Computed properties of B4NAs2Bi (I-4)

This crystal was modelled from Ga4NAs2Sb (I-4; itself made from GaAs by substitution) by replacing Ga by Al, then replacing Sb by Bi, then replacing Al by B.

Method
Structure relaxed by r2SCAN in a DFT program. Relaxed separately: the hybrid HSE06, PBEsol and r2SCAN+SOC.

Computing times, on virtual CPUs of a shared AMD EPYC server
Method | k-points | One run
r2SCAN | 10×10×10 | 2 min on 1 CPU
PBEsol | 10×10×10 | 70 s on 1 CPU
r2SCAN+SOC | 10×10×10 | 1.8 min on 2 CPUs
HSE06 | 10×10×10 | 49 s on 12 CPUs
One run is the wall time to compute the 8-atom cell from scratch, at fixed geometry with those k-points, plus any analysis of its bands, orbitals and charges, which differs between methods.

Structure
Tetragonal, I-4 (No. 82), with a = 4.713 Å, c = 9.252 Å
N 2c (0, 1/2, 1/4)
B 8g (0.216, 0.320, 0.355)
As 2d (1/2, 0, 1/4), 2a (0, 0, 0)
Bi 2b (0, 0, 1/2)

Bi has 4 B at 2.26 Å.

Properties
Property | Method and value
Band gap (eV) | r2SCAN gives 0.69, HSE06 gives 1.16, PBEsol gives 0.33, r2SCAN+SOC gives 0.47
Formation energy (eV/atom) | r2SCAN gives 0.336, HSE06 gives 0.334, PBEsol gives 0.312, r2SCAN+SOC gives 0.352
Volume per atom (Å³) | r2SCAN gives 12.84, HSE06 gives 12.64, PBEsol gives 12.64, r2SCAN+SOC gives 12.82
Bulk modulus (GPa) | PBEsol gives 147
Harmonic-mean electron mass (m_e) | r2SCAN gives 0.336, HSE06 gives 0.314, PBEsol gives 0.289
Harmonic-mean hole mass (m_e) | r2SCAN gives 0.30, HSE06 gives 0.31, PBEsol gives 0.30
Shear modulus (GPa) | PBEsol gives 117
Debye temperature from elasticity (K) | PBEsol gives 583

In r2SCAN the gap is direct; the valence edge is mainly B p, Bi p and As p. The machine-learned potential SevenNet-l3i5 disagrees on the shear modulus, giving 66 GPa.

Stability
At 0 K, r2SCAN finds no imaginary vibration at the zone centre. In r2SCAN it is unstable against its elements.